Relaxed structures: La2CuZn4Al3

The amount of Cd in La2CuZn4Al3 was varied, by putting it in place of one Al atom (4-fold site) in cells of 50 and 20 atoms. In each cell the atoms and the lattice relaxed.

La2CuZn4Al3 (P-4m2), relaxed in r2SCAN+rVV10:
{"group": "P-4m2", "cell": {"a": 4.33, "c": 10.315}, "sites": [["Al", "1b", 0.5, 0.5, 0], ["Al", "2g", 0, 0.5, 0.3665], ["Cu", "1a", 0, 0, 0], ["La", "2g", 0, 0.5, 0.753], ["Zn", "1c", 0.5, 0.5, 0.5], ["Zn", "1d", 0, 0, 0.5], ["Zn", "2g", 0, 0.5, 0.1238]]}

La2CuZn4Al3 (P-4m2), relaxed in HSE06:
{"group": "P-4m2", "cell": {"a": 4.369, "c": 10.461}, "sites": [["Al", "1b", 0.5, 0.5, 0], ["Al", "2g", 0, 0.5, 0.3649], ["Cu", "1a", 0, 0, 0], ["La", "2g", 0, 0.5, 0.7523], ["Zn", "1c", 0.5, 0.5, 0.5], ["Zn", "1d", 0, 0, 0.5], ["Zn", "2g", 0, 0.5, 0.1242]]}

La2CuZn4Al3 (P-4m2), relaxed in HISS:
{"group": "P-4m2", "cell": {"a": 4.363, "c": 10.437}, "sites": [["Al", "1b", 0.5, 0.5, 0], ["Al", "2g", 0, 0.5, 0.3652], ["Cu", "1a", 0, 0, 0], ["La", "2g", 0, 0.5, 0.752], ["Zn", "1c", 0.5, 0.5, 0.5], ["Zn", "1d", 0, 0, 0.5], ["Zn", "2g", 0, 0.5, 0.1241]]}

Cd substituting for Al (4-fold site) in La2CuZn4Al3 (P-4m2), 6.67% Cd, relaxed in r2SCAN:
{"group": "P-4", "cell": {"a": 9.729, "c": 10.397}, "sites": [["Al", "2g", 0, 0.5, 0.6402], ["Al", "4h", 0.0947, 0.8049, 0.3555], ["Al", "4h", 0.2207, 0.5867, 0.9992], ["Al", "4h", 0.2934, 0.3976, 0.38], ["Cd", "1a", 0, 0, 0], ["Cu", "1c", 0.5, 0.5, 0], ["Cu", "4h", 0.1248, 0.308, 0.0024], ["La", "2g", 0, 0.5, 0.2437], ["La", "4h", 0.1005, 0.7942, 0.7605], ["La", "4h", 0.3018, 0.3991, 0.738], ["Zn", "1b", 0, 0, 0.5], ["Zn", "1d", 0.5, 0.5, 0.5], ["Zn", "2g", 0, 0.5, 0.8881], ["Zn", "4h", 0.0915, 0.2916, 0.5057], ["Zn", "4h", 0.0984, 0.7819, 0.1127], ["Zn", "4h", 0.1881, 0.6078, 0.4989], ["Zn", "4h", 0.3129, 0.4033, 0.1423]]}

Cd substituting for Al (4-fold site) in La2CuZn4Al3 (P-4m2), 6.67% Cd, relaxed in PBEsol:
{"group": "P-4", "cell": {"a": 9.634, "c": 10.316}, "sites": [["Al", "2g", 0, 0.5, 0.6414], ["Al", "4h", 0.0936, 0.8063, 0.3516], ["Al", "4h", 0.2237, 0.5846, 0.9989], ["Al", "4h", 0.2913, 0.3976, 0.3824], ["Cd", "1a", 0, 0, 0], ["Cu", "1c", 0.5, 0.5, 0], ["Cu", "4h", 0.1277, 0.3091, 0.0025], ["La", "2g", 0, 0.5, 0.2423], ["La", "4h", 0.1003, 0.7935, 0.764], ["La", "4h", 0.3016, 0.3985, 0.7365], ["Zn", "1b", 0, 0, 0.5], ["Zn", "1d", 0.5, 0.5, 0.5], ["Zn", "2g", 0, 0.5, 0.8888], ["Zn", "4h", 0.0895, 0.2888, 0.5069], ["Zn", "4h", 0.0972, 0.7799, 0.1101], ["Zn", "4h", 0.1857, 0.6107, 0.4983], ["Zn", "4h", 0.3147, 0.4038, 0.1462]]}

Cd substituting for Al (4-fold site) in La2CuZn4Al3 (P-4m2), 6.67% Cd, relaxed in r2SCAN+rVV10:
{"group": "P-4", "cell": {"a": 9.692, "c": 10.354}, "sites": [["Al", "2g", 0, 0.5, 0.6409], ["Al", "4h", 0.0945, 0.8053, 0.3546], ["Al", "4h", 0.2217, 0.5863, 0.9991], ["Al", "4h", 0.2927, 0.3975, 0.3808], ["Cd", "1a", 0, 0, 0], ["Cu", "1c", 0.5, 0.5, 0], ["Cu", "4h", 0.126, 0.3082, 0.0025], ["La", "2g", 0, 0.5, 0.2431], ["La", "4h", 0.1003, 0.7942, 0.7617], ["La", "4h", 0.3018, 0.3989, 0.7377], ["Zn", "1b", 0, 0, 0.5], ["Zn", "1d", 0.5, 0.5, 0.5], ["Zn", "2g", 0, 0.5, 0.8889], ["Zn", "4h", 0.0908, 0.291, 0.5061], ["Zn", "4h", 0.098, 0.7815, 0.1118], ["Zn", "4h", 0.1873, 0.6085, 0.4989], ["Zn", "4h", 0.3137, 0.4038, 0.1435]]}

Cd substituting for Al (4-fold site) in La2CuZn4Al3 (P-4m2), 6.67% Cd, relaxed in HSE06:
{"group": "P-4", "cell": {"a": 9.794, "c": 10.479}, "sites": [["Al", "2g", 0, 0.5, 0.6431], ["Al", "4h", 0.0932, 0.8054, 0.3512], ["Al", "4h", 0.2236, 0.5851, 0.9993], ["Al", "4h", 0.2923, 0.3974, 0.3809], ["Cd", "1a", 0, 0, 0], ["Cu", "1c", 0.5, 0.5, 0], ["Cu", "4h", 0.1294, 0.3089, 0.0027], ["La", "2g", 0, 0.5, 0.2446], ["La", "4h", 0.1006, 0.793, 0.761], ["La", "4h", 0.3019, 0.3988, 0.7351], ["Zn", "1b", 0, 0, 0.5], ["Zn", "1d", 0.5, 0.5, 0.5], ["Zn", "2g", 0, 0.5, 0.891], ["Zn", "4h", 0.0912, 0.2896, 0.5069], ["Zn", "4h", 0.0965, 0.7794, 0.1096], ["Zn", "4h", 0.1865, 0.609, 0.4988], ["Zn", "4h", 0.3158, 0.4042, 0.1455]]}

Cd substituting for Al (4-fold site) in La2CuZn4Al3 (P-4m2), 6.67% Cd, relaxed in HISS:
{"group": "P-4", "cell": {"a": 9.78, "c": 10.455}, "sites": [["Al", "2g", 0, 0.5, 0.6433], ["Al", "4h", 0.0933, 0.8053, 0.3518], ["Al", "4h", 0.2242, 0.5862, 0.9993], ["Al", "4h", 0.2923, 0.3974, 0.3813], ["Cd", "1a", 0, 0, 0], ["Cu", "1c", 0.5, 0.5, 0], ["Cu", "4h", 0.1303, 0.3081, 0.0025], ["La", "2g", 0, 0.5, 0.2446], ["La", "4h", 0.1009, 0.793, 0.7603], ["La", "4h", 0.302, 0.3989, 0.7352], ["Zn", "1b", 0, 0, 0.5], ["Zn", "1d", 0.5, 0.5, 0.5], ["Zn", "2g", 0, 0.5, 0.8924], ["Zn", "4h", 0.0912, 0.2898, 0.5069], ["Zn", "4h", 0.0958, 0.7795, 0.1096], ["Zn", "4h", 0.1864, 0.6089, 0.499], ["Zn", "4h", 0.3157, 0.4051, 0.1457]]}

Cd substituting for Al (4-fold site) in La2CuZn4Al3 (P-4m2), 16.7% Cd, relaxed in r2SCAN (doubtful):
{"group": "I-42m", "cell": {"a": 6.167, "c": 20.906}, "sites": [["Al", "2a", 0, 0, 0], ["Al", "8i", 0.2485, 0.2485, 0.6839], ["Cd", "2b", 0, 0, 0.5], ["Cu", "4c", 0, 0.5, 0], ["La", "8i", 0.2483, 0.2483, 0.8747], ["Zn", "4d", 0, 0.5, 0.25], ["Zn", "4e", 0, 0, 0.2497], ["Zn", "8i", 0.2433, 0.2433, 0.0641]]}

Cd substituting for Al (4-fold site) in La2CuZn4Al3 (P-4m2), 16.7% Cd, relaxed in PBEsol:
{"group": "I-42m", "cell": {"a": 6.108, "c": 20.723}, "sites": [["Al", "2a", 0, 0, 0], ["Al", "8i", 0.2487, 0.2487, 0.6837], ["Cd", "2b", 0, 0, 0.5], ["Cu", "4c", 0, 0.5, 0], ["La", "8i", 0.2486, 0.2486, 0.8754], ["Zn", "4d", 0, 0.5, 0.25], ["Zn", "4e", 0, 0, 0.2497], ["Zn", "8i", 0.2436, 0.2436, 0.0642]]}

Cd substituting for Al (4-fold site) in La2CuZn4Al3 (P-4m2), 16.7% Cd, relaxed in r2SCAN+rVV10:
{"group": "I-42m", "cell": {"a": 6.143, "c": 20.813}, "sites": [["Al", "2a", 0, 0, 0], ["Al", "8i", 0.2485, 0.2485, 0.6838], ["Cd", "2b", 0, 0, 0.5], ["Cu", "4c", 0, 0.5, 0], ["La", "8i", 0.2484, 0.2484, 0.8751], ["Zn", "4d", 0, 0.5, 0.25], ["Zn", "4e", 0, 0, 0.2497], ["Zn", "8i", 0.2436, 0.2436, 0.064]]}

Cd substituting for Al (4-fold site) in La2CuZn4Al3 (P-4m2), 16.7% Cd, relaxed in HSE06:
{"group": "I-42m", "cell": {"a": 6.195, "c": 21.174}, "sites": [["Al", "2a", 0, 0, 0], ["Al", "8i", 0.2481, 0.2481, 0.6831], ["Cd", "2b", 0, 0, 0.5], ["Cu", "4c", 0, 0.5, 0], ["La", "8i", 0.2479, 0.2479, 0.8741], ["Zn", "4d", 0, 0.5, 0.25], ["Zn", "4e", 0, 0, 0.2496], ["Zn", "8i", 0.2435, 0.2435, 0.0646]]}

Cd substituting for Al (4-fold site) in La2CuZn4Al3 (P-4m2), 16.7% Cd, relaxed in HISS:
{"group": "I-42m", "cell": {"a": 6.191, "c": 21.109}, "sites": [["Al", "2a", 0, 0, 0], ["Al", "8i", 0.2479, 0.2479, 0.6833], ["Cd", "2b", 0, 0, 0.5], ["Cu", "4c", 0, 0.5, 0], ["La", "8i", 0.2477, 0.2477, 0.8741], ["Zn", "4d", 0, 0.5, 0.25], ["Zn", "4e", 0, 0, 0.2495], ["Zn", "8i", 0.2436, 0.2436, 0.0644]]}
